VNb3Mo3Al (R3)

This crystal was built from TaNb3Mo3Al (R3; itself made from Mo3Al by substitution) by replacing Ta by V.

Method
r2SCAN: meta-GGA DFT (VASP), gave the structure
HSE06: hybrid DFT (VASP), at the r2SCAN geometry
PBEsol: plane-wave DFT (VASP), relaxed for itself
RPA@r2SCAN: random-phase approximation (VASP), at the r2SCAN geometry

Computing times, on virtual CPUs of a shared Intel Xeon server
Method | k-points | One run
r2SCAN (VASP) | 8×8×8 | not given
r2SCAN (GPAW) | 8×8×8 | 5.2 min on 8 CPUs
PBEsol (VASP) | 8×8×8 | not given
OFR2 (VASP) | 8×8×8 | not given
HSE06 (VASP) | 6×6×6 | not given
RPA@r2SCAN (VASP) | n/a | not given
One run is the wall time to compute the 8-atom cell from scratch, at fixed geometry with those k-points, plus any analysis of its bands, orbitals and charges, which differs between methods. HSE06 (VASP) takes its exact exchange from every second k-point along each axis. The RPA's time for a cell covers about twenty starts of its program, on the primitive cell and several k-meshes, which count as one run.

The RPA's numerical error is about 5 meV per atom in a crystal with a clear gap and 15 in one without, or at times three times that, so it doesn't resolve smaller differences. HSE06 tends to make a metal's bands too wide and its moments too large, so a GGA is often nearer to measurement. The density of states is a broadened average over interpolated bands, and can be 20% or more from the value at the Fermi level itself.

Structure
The crystal is trigonal, R3 (No. 146, hexagonal axes), with a = 7.152 Å, c = 8.764 Å. Its sites are Al 3a (0, 0, 0.504); Nb 9b (0.2513, 0.2497, 0.248); Mo 9b (0.4142, 0.0840, 0.084); V 3a (0, 0, 0.998).

Properties
Property | r2SCAN | HSE06 | PBEsol | RPA@r2SCAN
Formation energy (eV/atom) | −0.152 | n/a | −0.132 | −0.126
Volume per atom (Å³) | 16.18 | n/a | 15.82 | n/a
Density of states at E_F (states/eV per atom) | 0.67 | 0.43 | 0.70 | n/a

It has no band gap in r2SCAN, and the states at the Fermi level are mainly Mo d, Nb d and V d. It has none in HSE06 either.

Stability
At 0 K, the machine-learned potential MACE-MPA-0 finds no imaginary vibration in a supercell of 64 atoms.